Computed properties of YInCl6 (C2/m)

YInCl6 was built from YInCl6 (C2) by rearranging the Y and In atoms into a pattern of space group C2/m.

We optimised the atoms and lattice with plane-wave r2SCAN+D3(BJ) in VASP, keeping the symmetry. We then ran the hybrid HSE06+D3(BJ) (VASP) on the result. For comparison we relaxed it with rev-vdW-DF2 (VASP).

Computing times, on virtual CPUs of a shared Intel Xeon server
Method | k-points | One run
r2SCAN+D3(BJ) (VASP) | 4×3×3 | 6.3 min on 2 CPUs
rev-vdW-DF2 (VASP) | 4×3×3 | 2.7 min on 6 CPUs
PBEsol0 (VASP) | 2×2×2 | 2.5 min on 16 CPUs
HSE06+D3(BJ) (VASP) | 2×2×2 | 4.1 min on 16 CPUs
One run is the wall time to compute the 16-atom cell from scratch, at fixed geometry with those k-points, plus any analysis of its bands, orbitals and charges, which differs between methods.

Optical values are for the mean permittivity over polarisations, from direct transitions, broadened by 0.1 eV or more, and lack excitons, local fields and phonons. They have a k-mesh of their own (6×4×4), which can leave them a few per cent off. For HSE06+D3(BJ) they come from the transitions of r2SCAN+D3(BJ), all moved by the difference between the direct gaps, which can jump by a few tenths of an eV where that gap changes its k-point or its bands. The onset of absorption is not the band gap. In tests on known crystals, it was typically 23% too low in PBEsol and 8% too low in r2SCAN, but 9% too high with the hybrid HSE06.

The crystal is monoclinic (C2/m). Its primitive cell in POSCAR format:
YInCl6
1.0
-6.6377 0 -0.0081
1.0886 -5.7194 5.9446
1.0886 5.7194 5.9446
Cl Y In
12 2 2
Direct
0.9086 0.9571 0.2983
0.3943 0.4505 0.7917
0.6057 0.2083 0.5495
0.0914 0.7017 0.0429
0.626 0.5247 0.2337
0.1466 0.0384 0.7169
0.8534 0.2831 0.9616
0.374 0.7663 0.4753
0.374 0.1341 0.1075
0.8534 0.6204 0.6243
0.1466 0.3757 0.3796
0.626 0.8925 0.8659
0 0.001 0.999
0 0.6578 0.3422
0.5 0.4909 0.5091
0.5 0.1679 0.8321

Property | Method and value
Band gap (eV) | r2SCAN+D3(BJ) gives 4.33, HSE06+D3(BJ) gives 5.15, rev-vdW-DF2 gives 3.47
Formation energy (eV/atom) | r2SCAN+D3(BJ) gives −2.041, rev-vdW-DF2 gives −1.854
Volume per atom (Å³) | r2SCAN+D3(BJ) gives 28.20, rev-vdW-DF2 gives 28.08
Onset of strong absorption (10 per μm), in eV | r2SCAN+D3(BJ) gives 4.71, HSE06+D3(BJ) gives 5.49, rev-vdW-DF2 gives 3.90

In r2SCAN+D3(BJ) the valence edge is mainly Cl p; the conduction edge is mainly In s and Cl p.